Relaxed structures: Cd5STe4

In Cd5STe4, one S atom in 5 was replaced by Cl, Se or I. All runs used one cell of 50 atoms, in which the atoms and the lattice relaxed.

Cl substituting for S in Cd5STe4 (I-4m2), 1 in 5, relaxed in r2SCAN:
{"group": "I-4", "cell": {"a": 10.256, "c": 31.888}, "sites": [["Cd", "2b", 0, 0, 0.5], ["Cd", "4e", 0, 0, 0.1051], ["Cd", "4e", 0, 0, 0.2903], ["Cd", "8g", 0.0993, 0.3027, 0.6041], ["Cd", "8g", 0.0997, 0.2987, 0.3953], ["Cd", "8g", 0.1003, 0.2986, 0.0006], ["Cd", "8g", 0.1005, 0.3031, 0.2093], ["Cd", "8g", 0.1109, 0.2781, 0.7937], ["Cl", "2d", 0, 0.5, 0.75], ["S", "8g", 0.0933, 0.7976, 0.251], ["Te", "4f", 0, 0.5, 0.1566], ["Te", "4f", 0, 0.5, 0.5514], ["Te", "8g", 0.0979, 0.8, 0.6574], ["Te", "8g", 0.1007, 0.8005, 0.0528], ["Te", "8g", 0.1008, 0.8009, 0.4473], ["Te", "8g", 0.102, 0.7996, 0.8424]]}

Cl substituting for S in Cd5STe4 (I-4m2), 1 in 5, relaxed in PBEsol:
{"group": "I-4", "cell": {"a": 10.142, "c": 31.615}, "sites": [["Cd", "2b", 0, 0, 0.5], ["Cd", "4e", 0, 0, 0.1051], ["Cd", "4e", 0, 0, 0.2904], ["Cd", "8g", 0.0993, 0.3027, 0.604], ["Cd", "8g", 0.1, 0.2987, 0.3954], ["Cd", "8g", 0.1003, 0.303, 0.2092], ["Cd", "8g", 0.1004, 0.2985, 0.0007], ["Cd", "8g", 0.1108, 0.2783, 0.7939], ["Cl", "2d", 0, 0.5, 0.75], ["S", "8g", 0.0934, 0.7975, 0.2511], ["Te", "4f", 0, 0.5, 0.1564], ["Te", "4f", 0, 0.5, 0.5513], ["Te", "8g", 0.0977, 0.8001, 0.6571], ["Te", "8g", 0.1006, 0.8009, 0.4474], ["Te", "8g", 0.1007, 0.8007, 0.0528], ["Te", "8g", 0.1023, 0.7996, 0.8426]]}

Cl substituting for S in Cd5STe4 (I-4m2), 1 in 5, relaxed in HSE06:
{"group": "I-4", "cell": {"a": 10.259, "c": 32.037}, "sites": [["Cd", "2b", 0, 0, 0.5], ["Cd", "4e", 0, 0, 0.1044], ["Cd", "4e", 0, 0, 0.2906], ["Cd", "8g", 0.0991, 0.3025, 0.6039], ["Cd", "8g", 0.0993, 0.2991, 0.3957], ["Cd", "8g", 0.1004, 0.2988, 0.0005], ["Cd", "8g", 0.1009, 0.303, 0.209], ["Cd", "8g", 0.1118, 0.2761, 0.7948], ["Cl", "2d", 0, 0.5, 0.75], ["S", "8g", 0.0934, 0.7977, 0.2509], ["Te", "4f", 0, 0.5, 0.1563], ["Te", "4f", 0, 0.5, 0.5513], ["Te", "8g", 0.0983, 0.8006, 0.6568], ["Te", "8g", 0.1007, 0.8002, 0.0525], ["Te", "8g", 0.1009, 0.8009, 0.4476], ["Te", "8g", 0.1021, 0.8001, 0.8431]]}

Se substituting for S in Cd5STe4 (I-4m2), 1 in 5, relaxed in r2SCAN:
{"group": "I-4", "cell": {"a": 10.195, "c": 31.958}, "sites": [["Cd", "2b", 0, 0, 0.5], ["Cd", "4e", 0, 0, 0.1044], ["Cd", "4e", 0, 0, 0.2903], ["Cd", "8g", 0.0988, 0.3002, 0.3952], ["Cd", "8g", 0.0996, 0.3005, 0.6052], ["Cd", "8g", 0.1001, 0.3, 0], ["Cd", "8g", 0.1013, 0.3009, 0.2096], ["Cd", "8g", 0.1033, 0.293, 0.7917], ["S", "8g", 0.097, 0.7992, 0.2501], ["Se", "2d", 0, 0.5, 0.75], ["Te", "4f", 0, 0.5, 0.1574], ["Te", "4f", 0, 0.5, 0.5525], ["Te", "8g", 0.1003, 0.7994, 0.0524], ["Te", "8g", 0.1005, 0.8014, 0.657], ["Te", "8g", 0.1008, 0.8014, 0.843], ["Te", "8g", 0.1009, 0.8003, 0.4476]]}

Se substituting for S in Cd5STe4 (I-4m2), 1 in 5, relaxed in PBEsol:
{"group": "I-4", "cell": {"a": 10.086, "c": 31.675}, "sites": [["Cd", "2b", 0, 0, 0.5], ["Cd", "4e", 0, 0, 0.1043], ["Cd", "4e", 0, 0, 0.2905], ["Cd", "8g", 0.0988, 0.3001, 0.3954], ["Cd", "8g", 0.0996, 0.3006, 0.6051], ["Cd", "8g", 0.1001, 0.3, 0], ["Cd", "8g", 0.1014, 0.301, 0.2094], ["Cd", "8g", 0.1034, 0.2927, 0.7918], ["S", "8g", 0.0968, 0.7992, 0.2501], ["Se", "2d", 0, 0.5, 0.75], ["Te", "4f", 0, 0.5, 0.1572], ["Te", "4f", 0, 0.5, 0.5524], ["Te", "8g", 0.1003, 0.7994, 0.0523], ["Te", "8g", 0.1005, 0.8014, 0.6569], ["Te", "8g", 0.1008, 0.8014, 0.8432], ["Te", "8g", 0.101, 0.8004, 0.4476]]}

Se substituting for S in Cd5STe4 (I-4m2), 1 in 5, relaxed in HSE06:
{"group": "I-4", "cell": {"a": 10.196, "c": 32.052}, "sites": [["Cd", "2b", 0, 0, 0.5], ["Cd", "4e", 0, 0, 0.1043], ["Cd", "4e", 0, 0, 0.2907], ["Cd", "8g", 0.0989, 0.3001, 0.3954], ["Cd", "8g", 0.0996, 0.3005, 0.605], ["Cd", "8g", 0.1001, 0.3, 0], ["Cd", "8g", 0.1013, 0.3009, 0.2093], ["Cd", "8g", 0.1033, 0.2929, 0.7919], ["S", "8g", 0.0971, 0.7992, 0.2501], ["Se", "2d", 0, 0.5, 0.75], ["Te", "4f", 0, 0.5, 0.1571], ["Te", "4f", 0, 0.5, 0.5524], ["Te", "8g", 0.1002, 0.7994, 0.0523], ["Te", "8g", 0.1005, 0.8014, 0.6568], ["Te", "8g", 0.1007, 0.8013, 0.8433], ["Te", "8g", 0.1008, 0.8003, 0.4477]]}

I substituting for S in Cd5STe4 (I-4m2), 1 in 5, relaxed in r2SCAN:
{"group": "I-4", "cell": {"a": 10.274, "c": 32.115}, "sites": [["Cd", "2b", 0, 0, 0.5], ["Cd", "4e", 0, 0, 0.103], ["Cd", "4e", 0, 0, 0.2904], ["Cd", "8g", 0.0972, 0.2998, 0.3964], ["Cd", "8g", 0.0985, 0.303, 0.6039], ["Cd", "8g", 0.1004, 0.2991, 0.0004], ["Cd", "8g", 0.1031, 0.3043, 0.2089], ["Cd", "8g", 0.1179, 0.2634, 0.7981], ["I", "2d", 0, 0.5, 0.75], ["S", "8g", 0.0892, 0.7965, 0.2509], ["Te", "4f", 0, 0.5, 0.1562], ["Te", "4f", 0, 0.5, 0.5514], ["Te", "8g", 0.0994, 0.8035, 0.656], ["Te", "8g", 0.1012, 0.7991, 0.0521], ["Te", "8g", 0.1021, 0.8012, 0.4478], ["Te", "8g", 0.1033, 0.8027, 0.8441]]}

I substituting for S in Cd5STe4 (I-4m2), 1 in 5, relaxed in PBEsol:
{"group": "I-4", "cell": {"a": 10.161, "c": 31.815}, "sites": [["Cd", "2b", 0, 0, 0.5], ["Cd", "4e", 0, 0, 0.1031], ["Cd", "4e", 0, 0, 0.2905], ["Cd", "8g", 0.0975, 0.2997, 0.3964], ["Cd", "8g", 0.0984, 0.3031, 0.6038], ["Cd", "8g", 0.1005, 0.299, 0.0005], ["Cd", "8g", 0.1029, 0.3043, 0.2087], ["Cd", "8g", 0.1174, 0.2644, 0.7977], ["I", "2d", 0, 0.5, 0.75], ["S", "8g", 0.0891, 0.7965, 0.251], ["Te", "4f", 0, 0.5, 0.156], ["Te", "4f", 0, 0.5, 0.5512], ["Te", "8g", 0.0992, 0.8034, 0.6559], ["Te", "8g", 0.1012, 0.7993, 0.0522], ["Te", "8g", 0.1021, 0.8013, 0.4478], ["Te", "8g", 0.1034, 0.8025, 0.8441]]}

I substituting for S in Cd5STe4 (I-4m2), 1 in 5, relaxed in HSE06:
{"group": "I-4", "cell": {"a": 10.282, "c": 32.198}, "sites": [["Cd", "2b", 0, 0, 0.5], ["Cd", "4e", 0, 0, 0.1026], ["Cd", "4e", 0, 0, 0.2906], ["Cd", "8g", 0.0969, 0.3, 0.3967], ["Cd", "8g", 0.0983, 0.303, 0.6037], ["Cd", "8g", 0.1005, 0.2991, 0.0004], ["Cd", "8g", 0.1031, 0.3042, 0.2087], ["Cd", "8g", 0.1181, 0.2631, 0.7985], ["I", "2d", 0, 0.5, 0.75], ["S", "8g", 0.0897, 0.7967, 0.2507], ["Te", "4f", 0, 0.5, 0.1559], ["Te", "4f", 0, 0.5, 0.5512], ["Te", "8g", 0.0996, 0.8037, 0.6556], ["Te", "8g", 0.1011, 0.799, 0.0519], ["Te", "8g", 0.1023, 0.8013, 0.448], ["Te", "8g", 0.103, 0.8028, 0.8445]]}
